Relaxed structures: Co3InSnS2

In Co3InSnS2, one Sn atom in 4 was replaced by P or Sb. All runs used one cell of 28 atoms, in which the atoms and the lattice relaxed.

P substituting for Sn in Co3InSnS2 (R-3m), 1 in 4, spin-polarized, relaxed in PBEsol (VASP):
{"group": "R32", "cell": {"a": 10.317, "c": 13.45}, "sites": [["Co", "9d", 0, 0.2526, 0], ["Co", "9d", 0, 0.7814, 0], ["Co", "18f", 0.0812, 0.9109, 0.6663], ["In", "3b", 0, 0, 0.5], ["In", "9e", 0, 0.4982, 0.5], ["P", "3a", 0, 0, 0], ["S", "6c", 0, 0, 0.2216], ["S", "18f", 0.0036, 0.5017, 0.7811], ["Sn", "9d", 0, 0.5015, 0]]}

Sb substituting for Sn in Co3InSnS2 (R-3m), 1 in 4, spin-polarized, relaxed in PBEsol (VASP):
{"group": "R-3m", "cell": {"a": 10.437, "c": 13.353}, "sites": [["Co", "18f", 0, 0.2487, 0], ["Co", "18h", 0.0835, 0.167, 0.6679], ["In", "3b", 0, 0, 0.5], ["In", "9d", 0, 0.5, 0.5], ["S", "6c", 0, 0, 0.219], ["S", "18h", 0.0013, 0.5006, 0.2199], ["Sb", "3a", 0, 0, 0], ["Sn", "9e", 0, 0.5, 0]]}
